Relaxed structures: WSTe

In WSTe, every W atom was replaced by Ti, Nb or Sn. Each began in the structure of WSTe, and the atoms and the lattice relaxed within its symmetry.

WSTe (P-6m2), relaxed in rVV10 (VASP):
{"group": "P-6m2", "cell": {"a": 3.401, "c": 26.788}, "sites": [["S", "2g", 0, 0, 0.0568], ["S", "2i", "2/3", "1/3", 0.3069], ["Te", "2g", 0, 0, 0.4281], ["Te", "2i", "2/3", "1/3", 0.1787], ["W", "1e", "2/3", "1/3", 0], ["W", "1f", "2/3", "1/3", 0.5], ["W", "2g", 0, 0, 0.2511]]}

WSTe (P-6m2), relaxed in LDA (GPAW):
{"group": "P-6m2", "cell": {"a": 3.286, "c": 25.93}, "sites": [["S", "2g", 0, 0, 0.0578], ["S", "2i", "2/3", "1/3", 0.3079], ["Te", "2g", 0, 0, 0.4274], ["Te", "2i", "2/3", "1/3", 0.1779], ["W", "1e", "2/3", "1/3", 0], ["W", "1f", "2/3", "1/3", 0.5], ["W", "2g", 0, 0, 0.2511]]}

WSTe (P-6m2), relaxed in rev-vdW-DF2 (CP2K):
{"group": "P-6m2", "cell": {"a": 3.375, "c": 26.622}, "sites": [["S", "2g", 0, 0, 0.0566], ["S", "2i", "2/3", "1/3", 0.3069], ["Te", "2g", 0, 0, 0.4282], ["Te", "2i", "2/3", "1/3", 0.179], ["W", "1e", "2/3", "1/3", 0], ["W", "1f", "2/3", "1/3", 0.5], ["W", "2g", 0, 0, 0.2514]]}

SnSTe (P-6m2), unstable to distortion according to a learned potential, relaxed in rVV10 (VASP):
{"group": "P-6m2", "cell": {"a": 3.711, "c": 28.168}, "sites": [["S", "2g", 0, 0, 0.0599], ["S", "2i", "2/3", "1/3", 0.3081], ["Sn", "1e", "2/3", "1/3", 0], ["Sn", "1f", "2/3", "1/3", 0.5], ["Sn", "2g", 0, 0, 0.2533], ["Te", "2g", 0, 0, 0.4187], ["Te", "2i", "2/3", "1/3", 0.1531]]}

SnSTe (P-6m2), unstable to distortion according to a learned potential, relaxed in LDA (GPAW):
{"group": "P-6m2", "cell": {"a": 3.56, "c": 26.61}, "sites": [["S", "2g", 0, 0, 0.0631], ["S", "2i", "2/3", "1/3", 0.3077], ["Sn", "1e", "2/3", "1/3", 0], ["Sn", "1f", "2/3", "1/3", 0.5], ["Sn", "2g", 0, 0, 0.2495], ["Te", "2g", 0, 0, 0.4169], ["Te", "2i", "2/3", "1/3", 0.1535]]}

SnSTe (P-6m2), held on the lattice of WSTe, relaxed in rVV10 (VASP):
{"group": "P-6m2", "cell": {"a": 3.399, "c": 26.814}, "sites": [["S", "2g", 0, 0, 0.0647], ["S", "2i", "2/3", "1/3", 0.3138], ["Sn", "1e", "2/3", "1/3", 0], ["Sn", "1f", "2/3", "1/3", 0.5], ["Sn", "2g", 0, 0, 0.2518], ["Te", "2g", 0, 0, 0.4098], ["Te", "2i", "2/3", "1/3", 0.1538]]}

SnSTe (P-6m2), held on the lattice of WSTe, relaxed in rev-vdW-DF2 (CP2K):
{"group": "P-6m2", "cell": {"a": 3.375, "c": 26.633}, "sites": [["S", "2g", 0, 0, 0.0662], ["S", "2i", "2/3", "1/3", 0.3152], ["Sn", "1e", "2/3", "1/3", 0], ["Sn", "1f", "2/3", "1/3", 0.5], ["Sn", "2g", 0, 0, 0.2519], ["Te", "2g", 0, 0, 0.4086], ["Te", "2i", "2/3", "1/3", 0.1531]]}
